Computed properties of CoAg2Cu (Pmm2)

The starting structure is that of Ag (P6_3/mmc), with 1/4 of the Ag replaced by Co and 1/4 of the Ag replaced by Cu in one ordered arrangement.

Method
Structure relaxed by PBEsol in the program VASP. Also run on that structure: MS2 (VASP). Relaxed separately: the machine-learned potential PET-OMat-S.

Computing times, on virtual CPUs of a shared server
Method | k-points | One run
PBEsol (VASP) | 15×9×8 | 4 min on 2 CPUs
MS2 (VASP) | 15×9×8 | 8.7 min on 6 CPUs
PET-OMat-S | n/a | under 1 s on 1 CPU
One run is the wall time to compute the 4-atom cell from scratch, at fixed geometry with those k-points, plus any analysis of its bands, orbitals and charges, which differs between methods.

The density of states is a broadened average over interpolated bands, and can be 20% or more from the value at the Fermi level itself. The Fermi velocity is from interpolated bands, which at times puts it 10 to 20% too low. Bulk CoAg2Cu was computed with parallel spins. At its relaxed geometry under PBEsol, the lower of two antiparallel starts ends within 15 meV per magnetic atom, so the true order is left open.

Properties
Property | Method and value
Formation energy (eV/atom) | PBEsol gives 0.331, PET-OMat-S gives 0.320
Spin moment per atom (μB) | PBEsol gives 0.40, MS2 gives 0.48
Volume per atom (Å³) | PBEsol gives 13.95, PET-OMat-S gives 14.77
Bulk modulus (GPa) | PET-OMat-S gives 113
Density of states at E_F (states/eV per atom) | PBEsol gives 0.95, MS2 gives 0.36
Mean Fermi velocity (10⁵ m/s) | PBEsol gives 2.7, MS2 gives 6.2

It has no band gap in PBEsol, and the states at the Fermi level are mainly Co d.

Stability
At 0 K, PET-OMat-S finds it unstable, with imaginary vibration in a supercell of 64 atoms (down to 62i cm⁻¹). In PBEsol it is unstable against its elements.

Structure
The crystal is orthorhombic (Pmm2). Its primitive cell in POSCAR format:
CoAg2Cu
1.0
-2.6608 0 0
0 -4.4361 0
0 0 4.7259
Co Cu Ag
1 1 2
Direct
0.5 0 0.8327
0 0.5 0.6687
0.5 0.5 0.1471
0 0 0.3514